Computed properties of Hf2VIn (P4/mmm)

Hf2VIn was derived from Hf2MoIn (P4/mmm) by replacing Mo by V.

How was it computed?
Structure relaxed by r2SCAN in our DFT code. Relaxed separately: the hybrid HSE06 (our DFT code).

Computing times, on virtual CPUs of a shared AMD EPYC server
Method | k-points | One run
r2SCAN (our DFT code) | 12×12×6 | 36 s on 1 CPU
rSCAN (VASP) | 12×12×6 | not given
SCAN+rVV10 (VASP) | 12×12×6 | not given
HSE06 (our DFT code) | 10×10×5 | 46 s on 4 CPUs
RPA@r2SCAN (VASP) | n/a | not given
PBEsol+DMFT (w2dynamics) | 16×16×8 | not given
One run is the wall time to compute the 4-atom cell from scratch, at fixed geometry with those k-points, plus any analysis of its bands, orbitals and charges, which differs between methods. The RPA's time for a cell covers about twenty starts of its program, on the primitive cell and several k-meshes, which count as one run. DMFT's k-points and times are for primitive cells, which can have fewer atoms, and one run covers its bands and all the iterations of its loop.

The plasma energy is the unscreened one, from the bands' slopes on the Fermi surface, which was sampled on a fine grid of its own, and not on the k-mesh. It is not the plasmon's energy, which is shifted by transitions between bands. Among metals that have been measured, Drude fits to optical data mostly come within 10% of such values for simple and noble metals. They are up to about 40% lower for transition metals and their compounds, and lower still for strongly correlated ones. The mean over directions is a root mean square, and can be far from the value in any one direction: here the values in the basal plane and along c differ by a factor of up to 1.7. Spin-orbit coupling can matter with Hf: in tests on metals with 5d elements, it lowered the plasma energy by 5% typically and 17% at most. The product ρλ of resistivity and mean free path follows from the Fermi surface alone, which was sampled on a fine grid of its own, and not on the k-mesh. It assumes one mean free path λ for all electrons, and gives neither ρ nor λ by itself. The smaller it is, the less resistivity a thin film's or wire's surfaces add. As a guide to real films it is rough: among metals that have been measured, fits to resistivity against thickness match it for some, and are larger for most, at times tenfold. The mean over directions is a harmonic one, and can be far from the value in any one direction: here the values in the basal plane and along c differ by a factor of up to 2.4. Spin-orbit coupling can matter with Hf: in tests on W and Pt, it raised ρλ by 10 to 25%. HSE06 tends to make a metal's bands too wide and its moments too large, so a GGA is often nearer to measurement.

Where are the atoms?
{"space_group": "P4/mmm (No. 123)", "abc_angstrom": [3.39, 3.39, 6.847], "angles": [90, 90, 90], "sites": [["V", "1c", 0.5, 0.5, 0], ["In", "1d", 0.5, 0.5, 0.5], ["Hf", "2g", 0, 0, 0.2214]]}

What does the calculation predict?
Formation energy (eV/atom): r2SCAN gives −0.115, HSE06 gives −0.116
Volume per atom (Å³): r2SCAN gives 19.68, HSE06 gives 19.81
Drude plasma energy (mean over directions), in eV: r2SCAN gives 3.78
Resistivity times mean free path, ρλ (mean over directions), in 10⁻¹⁶ Ω m²: r2SCAN gives 12.3

It has no band gap in r2SCAN, and the states at the Fermi level are mainly V d and Hf d. It has none in HSE06 either. Dynamical mean-field theory (PBEsol+DMFT in w2dynamics; U = 4.9 eV and J = 0.64 eV on V d) describes the paramagnet at 600 K. Such results depend on U and J. The paramagnet is a metal whose quasiparticles are damped, so its mass enhancement is rough. It has a mass enhancement of 1.6 and unscreened d moments of up to 0.9 μB.

What is known of its stability?
At 0 K, PBEsol in our DFT code finds an imaginary vibration in a supercell of 128 atoms, which may only come from too few k-points, though PBEsol in the program VASP finds no imaginary vibration at the zone centre. The RPA's numerical error is about 5 meV per atom in a crystal with a clear gap and 15 in one without, or at times three times that, so it doesn't resolve smaller differences. In RPA@r2SCAN (VASP), at the r2SCAN geometry, this crystal's formation energy from the elements is −0.088 eV/atom.